FeAlSi2 (Cmcm)

The starting structure is a calculated one from the Alexandria database (agm005772700).

How was it computed?
VASP relaxed the cell in r2SCAN, with PBE PAW potentials (Al, Si, Fe), a 450 eV cutoff, Gaussian smearing of 0.1 eV. That geometry also served for the hybrid HSE06 (VASP). A copy was also relaxed with PBEsol (GPAW) and the machine-learned potential PET-OMat-S.

Computing times, on virtual CPUs of a shared Intel Xeon server
Method | k-points | One run
r2SCAN (VASP) | 11×11×5 | not given
r2SCAN (GPAW) | 11×11×5 | 2.4 min on 6 CPUs
PBEsol (GPAW) | 11×11×5 | 2.1 min on 2 CPUs
TPSS (VASP) | 11×11×5 | not given
HSE06 (VASP) | 10×10×4 | not given
PET-OMat-S | n/a | under 1 s on 1 CPU
PBEsol+DMFT (w2dynamics) | 10×10×6 | not given
One run is the wall time to compute the 8-atom cell from scratch, at fixed geometry with those k-points, plus any analysis of its bands, orbitals and charges, which differs between methods. HSE06 (VASP) takes its exact exchange from every second k-point along each axis. DMFT's k-points and times are for primitive cells, which can have fewer atoms, and one run covers its bands and all the iterations of its loop.

A machine-learned potential finds that this structure, once disturbed, distorts and gains at least 8 meV per atom. The properties listed below are for a state with no moment on Fe. HSE06 tends to make a metal's bands too wide and its moments too large, so a GGA is often nearer to measurement. The density of states is a broadened average over interpolated bands, and can be 20% or more from the value at the Fermi level itself. The k-mesh alone can make changes of about 3% in the density of states, so its trend here is hardly resolved.

Where are the atoms?
The crystal is orthorhombic (Cmcm). Its primitive cell in extended XYZ format, in Å:
8
Lattice="0 1.739 -4.1622 0 1.739 4.1622 7.0702 0 0" pbc="T T T"
Al 1.768 1.739 3.639
Al 5.303 1.739 -3.639
Si 3.848 1.739 -1.218
Si 3.222 1.739 1.218
Si 0.313 1.739 1.218
Si 6.758 1.739 -1.218
Fe 1.768 1.739 -2.331
Fe 5.303 1.739 2.331

What is known of its stability?
At 0 K, PET-OMat-S finds it unstable, with imaginary vibration in a supercell of 64 atoms (down to 105i cm⁻¹).

What does the calculation predict?
Property | r2SCAN | HSE06 | PBEsol | PET-OMat-S
Formation energy (eV/atom) | −0.165 | n/a | −0.404 | −0.304
Volume per atom (Å³) | 12.79 | n/a | 12.92 | 13.05
Bulk modulus (GPa) | n/a | n/a | n/a | 150
Density of states at E_F (states/eV per atom) | 0.34 | 0.23 | 0.37 | n/a

It has no band gap in r2SCAN, and the states at the Fermi level are mainly Fe d. It has none in HSE06 either. Dynamical mean-field theory (PBEsol+DMFT in w2dynamics; U = 6.6 eV and J = 0.82 eV on Fe d) describes the paramagnet at 600 K. Such results depend on U and J. The paramagnet is a Fermi liquid. It has a mass enhancement of 1.2 and no large unscreened d moment.